Relaxed structures: PuAl3

The amount of In in PuAl3 was varied, by putting it in place of one Al atom (site 1 of 2) in cells of 36 and 12 atoms. In each cell the atoms and the lattice relaxed.

PuAl3 (R-3m), spin-polarized, not the ground state, relaxed in PBEsol:
{"group": "R-3m", "cell": {"a": 6.055, "c": 21.245}, "sites": [["Al", "9e", 0, 0.5, 0], ["Al", "18h", 0.0208, 0.5104, 0.2228], ["Pu", "3a", 0, 0, 0], ["Pu", "6c", 0, 0, 0.2191]]}

In substituting for Al (site 1 of 2) in PuAl3 (R-3m), 3.7% In, spin-polarized, not the ground state, relaxed in PBEsol:
36
Lattice="-0.0058 3.5142 -7.1128 -0.0188 -7.0163 -7.1068 -9.1023 5.254 -0.0159" pbc="T T T"
Al -7.51 0.82 -11.875
Al -4.655 0.814 -11.864
Pu -3.057 -1.755 -11.788
Al -0.039 -1.638 -11.839
Pu -0.042 -3.495 -9.576
Pu -3.046 1.76 -9.553
Al -3.064 -3.617 -9.478
Al -7.511 -0.853 -9.515
Al -4.669 -0.822 -9.466
Al -1.448 -0.809 -9.477
Al -6.064 1.642 -9.502
Al -7.695 4.438 -9.481
Al -4.563 -4.382 -7.111
Al -1.581 -4.398 -7.123
Al -6.071 -1.803 -7.104
Pu -3.049 -1.755 -7.114
Al -0.026 -1.707 -7.124
In -7.6 0.872 -7.122
Al -4.516 0.888 -7.105
Al -1.534 0.873 -7.118
Pu -6.06 3.538 -7.123
Al -3.042 3.51 -7.117
Pu -0.024 3.483 -7.111
Al -7.593 6.137 -7.125
Al -1.428 -2.688 -4.762
Al -3.034 0.107 -4.751
Al -4.468 2.577 -4.758
Al -1.634 2.568 -4.76
Al -6.069 5.373 -4.757
Pu -6.055 -0.015 -4.653
Pu -0.01 0.006 -4.683
Al -7.688 2.597 -4.729
Al -0.009 -1.866 -2.364
Al -4.444 0.939 -2.361
Al -1.61 0.93 -2.364
Pu -6.069 3.501 -2.439

In substituting for Al (site 1 of 2) in PuAl3 (R-3m), 11.1% In, spin-polarized, not the ground state, relaxed in PBEsol:
{"group": "C2/m", "cell": {"a": 10.562, "b": 6.154, "c": 7.941, "beta": 115.79}, "sites": [["Al", "4e", 0.25, 0.25, 0], ["Al", "4i", 0.2126, 0.5, 0.67], ["Al", "8j", 0.0229, 0.2659, 0.3363], ["In", "2b", 0, 0.5, 0], ["Pu", "2a", 0, 0, 0], ["Pu", "4i", 0.2157, 0, 0.6537]]}
